Relaxed structures: Na6ZnSe4

In Na6ZnSe4, a fraction x of the Se atoms was replaced by S. Every composition used one cell of 22 atoms with 8 of these sites, and the atoms and the lattice relaxed.

Na6ZnSe4 (P63mc), relaxed in r2SCAN (VASP):
{"group": "P6_3mc", "cell": {"a": 9.261, "c": 7.143}, "sites": [["Na", "6c", 0.0584, 0.5292, 0.8647], ["Na", "6c", 0.1484, 0.2969, 0.5386], ["Se", "2b", "1/3", "2/3", 0.597], ["Se", "6c", 0.1869, 0.3739, 0.141], ["Zn", "2b", "1/3", "2/3", 0.2494]]}

Na6ZnSe3S (P63mc), relaxed in PBEsol (Quantum ESPRESSO):
{"group": "P6_3mc", "cell": {"a": 9.222, "c": 6.997}, "sites": [["Na", "6c", 0.0644, 0.5322, 0.8577], ["Na", "6c", 0.1517, 0.3035, 0.5446], ["S", "2b", "1/3", "2/3", 0.5946], ["Se", "6c", 0.1879, 0.3759, 0.1393], ["Zn", "2b", "1/3", "2/3", 0.26]]}

Na6ZnSe2S2 (Cmc21), relaxed in PBEsol (Quantum ESPRESSO):
{"group": "Cmc2_1", "cell": {"a": 9.086, "b": 15.628, "c": 6.993}, "sites": [["Na", "4a", 0, 0.1428, 0.9419], ["Na", "4a", 0, 0.47, 0.6308], ["Na", "8b", 0.2147, 0.2664, 0.6292], ["Na", "8b", 0.2252, 0.0699, 0.4717], ["S", "8b", 0.2142, 0.4062, 0.3599], ["Se", "4a", 0, 0.1834, 0.3585], ["Se", "4a", 0, 0.332, 0.9059], ["Zn", "4a", 0, 0.3361, 0.2617]]}

Na12Zn2SeS7 (P3m1), relaxed in PBEsol (Quantum ESPRESSO):
{"group": "P3m1", "cell": {"a": 8.907, "c": 6.884}, "sites": [["Na", "3d", 0.0389, 0.5195, 0.5382], ["Na", "3d", 0.1886, 0.3771, 0.038], ["Na", "3d", 0.2804, 0.1402, 0.37], ["Na", "3d", 0.3928, 0.1964, 0.8675], ["S", "1c", "2/3", "1/3", 0.5915], ["S", "3d", 0.1458, 0.2917, 0.6407], ["S", "3d", 0.5219, 0.0439, 0.1423], ["Se", "1a", 0, 0, 0.0952], ["Zn", "1a", 0, 0, 0.7351], ["Zn", "1c", "2/3", "1/3", 0.2474]]}
